Relaxed structures: Cs2BaZn2S4

In Cs2BaZn2S4, a fraction x of the Zn atoms was replaced by Cd. Every composition used one cell of 9 atoms with 2 of these sites, and the atoms and the lattice relaxed.

Cs2BaZn2S4 (C2/m), relaxed in HSE06 (VASP):
{"group": "C2/m", "cell": {"a": 16.585, "b": 4.212, "c": 8.538, "beta": 112.94}, "sites": [["Ba", "2a", 0, 0, 0], ["Cs", "4i", 0.1272, 0, 0.5548], ["S", "4i", 0.0327, 0.5, 0.7658], ["S", "4i", 0.2094, 0, 0.1355], ["Zn", "4i", 0.1735, 0.5, 0.9635]]}

Cs2BaZn2S4 (C2/m), relaxed in r2SCAN (VASP):
{"group": "C2/m", "cell": {"a": 16.517, "b": 4.195, "c": 8.459, "beta": 112.42}, "sites": [["Ba", "2a", 0, 0, 0], ["Cs", "4i", 0.1287, 0, 0.5491], ["S", "4i", 0.0343, 0.5, 0.7637], ["S", "4i", 0.2091, 0, 0.1363], ["Zn", "4i", 0.1736, 0.5, 0.9631]]}

Cs2BaZn2S4 (C2/m), relaxed in optB88-vdW (SIESTA):
{"group": "C2/m", "cell": {"a": 16.462, "b": 4.207, "c": 8.229, "beta": 110.99}, "sites": [["Ba", "2a", 0, 0, 0], ["Cs", "4i", 0.1307, 0, 0.5433], ["S", "4i", 0.0342, 0.5, 0.7562], ["S", "4i", 0.2082, 0, 0.1484], ["Zn", "4i", 0.1737, 0.5, 0.9656]]}

Cs2BaZnCdS4 (Cm), relaxed in PBEsol (GPAW):
{"group": "Cm", "cell": {"a": 16.553, "b": 4.237, "c": 8.307, "beta": 111.55}, "sites": [["Ba", "2a", 0.4989, 0.5, 0.9987], ["Cd", "2a", 0.1718, 0.5, 0.9686], ["Cs", "2a", 0.1259, 0, 0.5478], ["Cs", "2a", 0.3726, 0.5, 0.4493], ["S", "2a", 0.0246, 0.5, 0.7495], ["S", "2a", 0.2149, 0, 0.157], ["S", "2a", 0.2968, 0.5, 0.8583], ["S", "2a", 0.4662, 0, 0.2354], ["Zn", "2a", 0.3283, 0, 0.0354]]}

Cs2BaZnCdS4 (Cm), relaxed in r2SCAN (VASP):
{"group": "Cm", "cell": {"a": 16.759, "b": 4.301, "c": 8.405, "beta": 111.11}, "sites": [["Ba", "2a", 0.4982, 0.5, 0.9975], ["Cd", "2a", 0.1721, 0.5, 0.9684], ["Cs", "2a", 0.1266, 0, 0.5445], ["Cs", "2a", 0.3724, 0.5, 0.4529], ["S", "2a", 0.0259, 0.5, 0.753], ["S", "2a", 0.2146, 0, 0.1553], ["S", "2a", 0.2976, 0.5, 0.8602], ["S", "2a", 0.4645, 0, 0.2309], ["Zn", "2a", 0.3282, 0, 0.0371]]}

Cs2BaZnCdS4 (Cm), relaxed in optB88-vdW (SIESTA):
{"group": "Cm", "cell": {"a": 16.666, "b": 4.305, "c": 8.22, "beta": 110.09}, "sites": [["Ba", "2a", 0.001, 0, 0.0016], ["Cd", "2a", 0.3281, 0, 0.0288], ["Cs", "2a", 0.1293, 0, 0.5444], ["Cs", "2a", 0.3709, 0.5, 0.4582], ["S", "2a", 0.0347, 0.5, 0.762], ["S", "2a", 0.2028, 0, 0.1514], ["S", "2a", 0.2866, 0.5, 0.8331], ["S", "2a", 0.4742, 0, 0.2537], ["Zn", "2a", 0.1722, 0.5, 0.9669]]}

Cs2BaCd2S4 (C2/m), relaxed in PBEsol (GPAW):
{"group": "C2/m", "cell": {"a": 16.7, "b": 4.326, "c": 8.281, "beta": 110.82}, "sites": [["Ba", "2a", 0, 0, 0], ["Cd", "4i", 0.1716, 0.5, 0.9719], ["Cs", "4i", 0.1253, 0, 0.5471], ["S", "4i", 0.0257, 0.5, 0.7552], ["S", "4i", 0.208, 0, 0.161]]}

Cs2BaCd2S4 (C2/m), relaxed in optB88-vdW (SIESTA):
{"group": "C2/m", "cell": {"a": 16.832, "b": 4.392, "c": 8.237, "beta": 109.7}, "sites": [["Ba", "2a", 0, 0, 0], ["Cd", "4i", 0.1712, 0.5, 0.9741], ["Cs", "4i", 0.1276, 0, 0.5439], ["S", "4i", 0.0259, 0.5, 0.7524], ["S", "4i", 0.2076, 0, 0.1699]]}
